Relaxed structures: Co3NiSi8

One point defect at a time was put into Co3NiSi8: Co vacancy (site 1 of 2); Co vacancy (site 2 of 2). The perfect cell has 36 atoms. Its lattice was held, and the atoms relaxed.

A neutral Co vacancy (site 1 of 2) in Co3NiSi8 (C2/m), 36-atom cell, relaxed in PBEsol:
35
Lattice="5.6417 -3.2572 0 5.6417 3.2572 0 -1.8806 1.0857 12.3098" pbc="T T T"
Ni 3.791 0.017 0.036
Ni 7.491 0.018 0.036
Ni 5.642 3.222 0.036
Si 3.761 -2.172 0.782
Si 1.881 1.086 0.782
Si 5.641 1.086 0.933
Si 3.83 0.038 2.39
Si 7.455 0.039 2.389
Si 5.643 3.179 2.39
Co 1.882 1.086 3.054
Co 9.403 1.084 3.054
Si 5.642 -1.045 3.84
Si 3.798 2.15 3.843
Si 7.487 2.151 3.84
Si 1.881 1.086 5.391
Si 5.641 1.086 5.352
Si 9.402 1.085 5.391
Co 5.641 -1.06 6.112
Co 3.783 2.159 6.118
Co 7.5 2.159 6.112
Si 0.001 0.019 6.926
Si 3.745 -0.01 6.926
Si 7.536 -0.008 6.926
Si 5.641 -1.081 8.419
Si 3.765 2.169 8.424
Si 7.518 2.169 8.419
Co 0.01 0.012 9.243
Co 3.756 -0.014 9.243
Co 7.517 0.003 9.243
Si 1.889 1.091 9.959
Si 5.632 1.091 9.958
Si 9.403 1.076 9.959
Si 0.013 0.008 11.505
Si 3.761 -0.016 11.505
Si 7.508 0.008 11.506

A neutral Co vacancy (site 2 of 2) in Co3NiSi8 (C2/m), 36-atom cell, relaxed in PBEsol:
{"group": "C2/m", "cell": {"a": 6.514, "b": 11.283, "c": 12.5, "beta": 100.0}, "sites": [["Co", "4h", 0, 0.1666, 0.5], ["Co", "4i", 0.2466, 0.5, 0.2522], ["Co", "8j", 0.2471, 0.3354, 0.7476], ["Ni", "2a", 0, 0, 0], ["Ni", "4g", 0, 0.3322, 0], ["Si", "4i", 0.0602, 0.5, 0.6808], ["Si", "4i", 0.0613, 0, 0.1917], ["Si", "4i", 0.1881, 0.5, 0.067], ["Si", "4i", 0.1945, 0, 0.5605], ["Si", "8j", 0.0622, 0.1666, 0.6868], ["Si", "8j", 0.0653, 0.3319, 0.1917], ["Si", "8j", 0.1829, 0.3371, 0.5603], ["Si", "8j", 0.1896, 0.1662, 0.0674]]}
